Tetragonal KBiO2 from first principles

KBiO2 was modelled from AgBiO2 (P4mm; itself made from SnO by substitution) by replacing Ag by Li, then replacing Li by K.

How was it computed?
PBE+D3(BJ): plane-wave DFT (our DFT code), gave the structure
HSE06: hybrid DFT (VASP), at the PBE+D3(BJ) geometry
SevenNet-l3i5+D3(BJ): machine-learned potential, relaxed for itself

Computing times, on virtual CPUs of a shared Intel Xeon (Granite Rapids) server
Method | k-points | One run
PBE+D3(BJ) (our DFT code) | 8×8×9 | 36 s on 1 CPU
r2SCAN+D4 (our DFT code) | 8×8×9 | 88 s on 1 CPU
HSE06 (VASP) | 5×5×5 | not given
SevenNet-l3i5+D3(BJ) | n/a | under 1 s on 1 CPU
One run is the wall time to compute the 4-atom cell from scratch, at fixed geometry with those k-points, plus any analysis of its bands, orbitals and charges, which differs between methods.

An atom moved by 0.8 Å as the cell relaxed, so its bonds may not be those that it was built with. The HSE06 k-mesh misses a band edge, which was reached by a step of 0.18 eV along the PBE+D3(BJ) bands. Spin-orbit coupling is left out of the properties listed below, though the crystal holds Bi. In PBE+D3(BJ), the conduction edge lies off the points of symmetry and was only roughly located, which at times puts the electron mass 10% or more off.

What does the calculation predict?
Property | Method and value
Band gap (eV) | PBE+D3(BJ) gives 0.82, HSE06 gives 1.64
Formation energy (eV/atom) | PBE+D3(BJ) gives −1.239, SevenNet-l3i5+D3(BJ) gives −1.250
Volume per atom (Å³) | PBE+D3(BJ) gives 17.57, SevenNet-l3i5+D3(BJ) gives 17.65
Harmonic-mean electron mass (m_e) | PBE+D3(BJ) gives 0.343

In PBE+D3(BJ) the gap is indirect; the valence edge is mainly O p; the conduction edge is mainly Bi p and O p. Local-orbital LDA in the program SIESTA disagrees on the harmonic-mean electron mass, giving 0.252 m_e.

What has been measured?
A sample of this composition has been made, with a cell that fits C2/c (Zoche et al., 1998).

What is known of its stability?
At 0 K, PBE+D3(BJ) finds it unstable against strain.

Where are the atoms?
The crystal is tetragonal (P4mm). Its primitive cell in extended XYZ format, in Å:
4
Lattice="4.2602 0 0 0 4.2602 0 0 0 3.8725" pbc="T T T"
O 2.13 0 3.646
O 0 2.13 3.646
K 0 0 1.338
Bi 2.13 2.13 2.987